Relaxed structures: KLaRu2O6

Biaxial strain was applied to KLaRu2O6 in the (100) plane. Positive strain is tensile. The atoms and the rest of the lattice relaxed, so that the only stress is the imposed one.

KLaRu2O6 (P4/mmm), -1% biaxial strain in the (100) plane, spin-polarized, relaxed in PBEsol (VASP):
{"group": "Pmmm", "cell": {"a": 3.91, "b": 3.985, "c": 7.563}, "sites": [["K", "1a", 0, 0, 0], ["La", "1c", 0, 0, 0.5], ["O", "1f", 0.5, 0.5, 0], ["O", "1h", 0.5, 0.5, 0.5], ["O", "2r", 0, 0.5, 0.2781], ["O", "2s", 0.5, 0, 0.2793], ["Ru", "2t", 0.5, 0.5, 0.244]]}

KLaRu2O6 (P4/mmm), -2% biaxial strain in the (100) plane, spin-polarized, relaxed in PBEsol (VASP):
{"group": "Pmmm", "cell": {"a": 3.871, "b": 4.015, "c": 7.487}, "sites": [["K", "1a", 0, 0, 0], ["La", "1c", 0, 0, 0.5], ["O", "1f", 0.5, 0.5, 0], ["O", "1h", 0.5, 0.5, 0.5], ["O", "2r", 0, 0.5, 0.2777], ["O", "2s", 0.5, 0, 0.279], ["Ru", "2t", 0.5, 0.5, 0.2442]]}

KLaRu2O6 (P4/mmm), -3% biaxial strain in the (100) plane, spin-polarized, relaxed in PBEsol (VASP):
{"group": "Pmmm", "cell": {"a": 3.831, "b": 4.045, "c": 7.411}, "sites": [["K", "1a", 0, 0, 0], ["La", "1c", 0, 0, 0.5], ["O", "1f", 0.5, 0.5, 0], ["O", "1h", 0.5, 0.5, 0.5], ["O", "2r", 0, 0.5, 0.2775], ["O", "2s", 0.5, 0, 0.2781], ["Ru", "2t", 0.5, 0.5, 0.2445]]}

KLaRu2O6 (P4/mmm), -3% biaxial strain in the (100) plane, other dimensions held, spin-polarized, relaxed in PBEsol (VASP):
{"group": "Pmmm", "cell": {"a": 3.831, "b": 3.95, "c": 7.411}, "sites": [["K", "1a", 0, 0, 0], ["La", "1c", 0, 0, 0.5], ["O", "1f", 0.5, 0.5, 0], ["O", "1h", 0.5, 0.5, 0.5], ["O", "2r", 0, 0.5, 0.2767], ["O", "2s", 0.5, 0, 0.2771], ["Ru", "2t", 0.5, 0.5, 0.2439]]}
